Relaxed structures: ThMn2

Shear strain was applied to ThMn2 between [0001] and [1-100]. The strain is the decrease of the right angle between them, in hundredths of a radian. Only the atoms relaxed in the strained cells.

ThMn2 (P63/mmc), spin-polarized, relaxed in r2SCAN:
{"group": "P6_3/mmc", "cell": {"a": 5.534, "c": 9.19}, "sites": [["Mn", "2a", 0, 0, 0], ["Mn", "6h", 0.1617, 0.3233, 0.75], ["Th", "4f", "1/3", "2/3", 0.058]]}

ThMn2 (P63/mmc), spin-polarized, relaxed in PBEsol:
{"group": "P6_3/mmc", "cell": {"a": 5.225, "c": 8.241}, "sites": [["Mn", "2a", 0, 0, 0], ["Mn", "6h", 0.1602, 0.3205, 0.75], ["Th", "4f", "1/3", "2/3", 0.0594]]}

ThMn2 (P63/mmc), +1.5% shear strain between [0001] and [1-100], spin-polarized, relaxed in r2SCAN:
{"group": "C2/m", "cell": {"a": 9.584, "b": 5.533, "c": 9.19, "beta": 90.86}, "sites": [["Mn", "2a", 0, 0, 0], ["Mn", "2c", 0, 0, 0.5], ["Mn", "4i", 0.1617, 0, 0.2519], ["Mn", "8j", 0.0808, 0.2426, 0.751], ["Th", "4i", 0.1662, 0.5, 0.4419], ["Th", "4i", 0.167, 0.5, 0.0581]]}

ThMn2 (P63/mmc), +1.5% shear strain between [0001] and [1-100], spin-polarized, relaxed in PBEsol:
{"group": "C2/m", "cell": {"a": 9.051, "b": 5.225, "c": 8.241, "beta": 90.86}, "sites": [["Mn", "2a", 0, 0, 0], ["Mn", "2c", 0, 0, 0.5], ["Mn", "4i", 0.1602, 0, 0.2497], ["Mn", "8j", 0.0802, 0.2404, 0.7498], ["Th", "4i", 0.1662, 0.5, 0.4406], ["Th", "4i", 0.1671, 0.5, 0.0594]]}

ThMn2 (P63/mmc), +3% shear strain between [0001] and [1-100], spin-polarized, relaxed in r2SCAN:
{"group": "C2/m", "cell": {"a": 9.585, "b": 5.533, "c": 9.19, "beta": 91.72}, "sites": [["Mn", "2a", 0, 0, 0], ["Mn", "2c", 0, 0, 0.5], ["Mn", "4i", 0.1618, 0, 0.2538], ["Mn", "8j", 0.0808, 0.2426, 0.7519], ["Th", "4i", 0.1658, 0.5, 0.4418], ["Th", "4i", 0.1674, 0.5, 0.0582]]}

ThMn2 (P63/mmc), +3% shear strain between [0001] and [1-100], spin-polarized, relaxed in PBEsol:
{"group": "C2/m", "cell": {"a": 9.051, "b": 5.225, "c": 8.242, "beta": 91.72}, "sites": [["Mn", "2a", 0, 0, 0], ["Mn", "2c", 0, 0, 0.5], ["Mn", "4i", 0.16, 0, 0.2492], ["Mn", "8j", 0.0803, 0.2404, 0.7496], ["Th", "4i", 0.1658, 0.5, 0.4407], ["Th", "4i", 0.1675, 0.5, 0.0593]]}
